Monoclinic MnIrBr6 from first principles

This crystal was built from TiIrBr6 (C2; itself made from IrCl3 by substitution) by rearranging the Ti and Ir atoms into a pattern of space group C2/c, then replacing Ti by Mn.

Method
VASP relaxed the cell in rev-vdW-DF2, with PBE PAW potentials (Mn_pv, Br, Ir), a 500 eV cutoff, Gaussian smearing of 0.02 eV. That geometry also served for the hybrid HSE06 (VASP).

Computing times, on virtual CPUs of a shared server
Method | k-points | One run
rev-vdW-DF2 (VASP) | 4×3×3 | 6 min on 16 CPUs
HSE06 (VASP) | 2×2×2 | 14 min on 16 CPUs
One run is the wall time to compute the 16-atom cell from scratch, at fixed geometry with those k-points, plus any analysis of its bands, orbitals and charges, which differs between methods.

Spin-orbit coupling is left out of the properties listed below, though the crystal holds Ir. The formation energy's elemental references include the Br2 molecule and antiferromagnetic fcc Mn. The spins were started parallel, and another order may lie lower.

Structure
The crystal is monoclinic, C2/c (No. 15), with a = 12.346 Å, b = 11.177 Å, c = 6.352 Å, β = 102.1°. Its sites are Mn 4e (0, 0.0849, 3/4); Ir 4e (0, 0.5836, 1/4); Br 8f (0.1213, 0.0762, 0.107), 8f (0.1146, 0.4240, 0.125), 8f (0.3802, 0.2427, 0.355). Mn has 6 Br at 2.44 to 2.62 Å; Ir has 6 Br at 2.49 to 2.51 Å.

Properties
Band gap (eV): rev-vdW-DF2 gives 0.00, HSE06 gives 0.37
Formation energy (eV/atom): rev-vdW-DF2 gives −0.712
Spin moment per atom (μB): rev-vdW-DF2 gives 0.50, HSE06 gives 0.50
Volume per atom (Å³): rev-vdW-DF2 gives 26.79

It has no band gap in rev-vdW-DF2.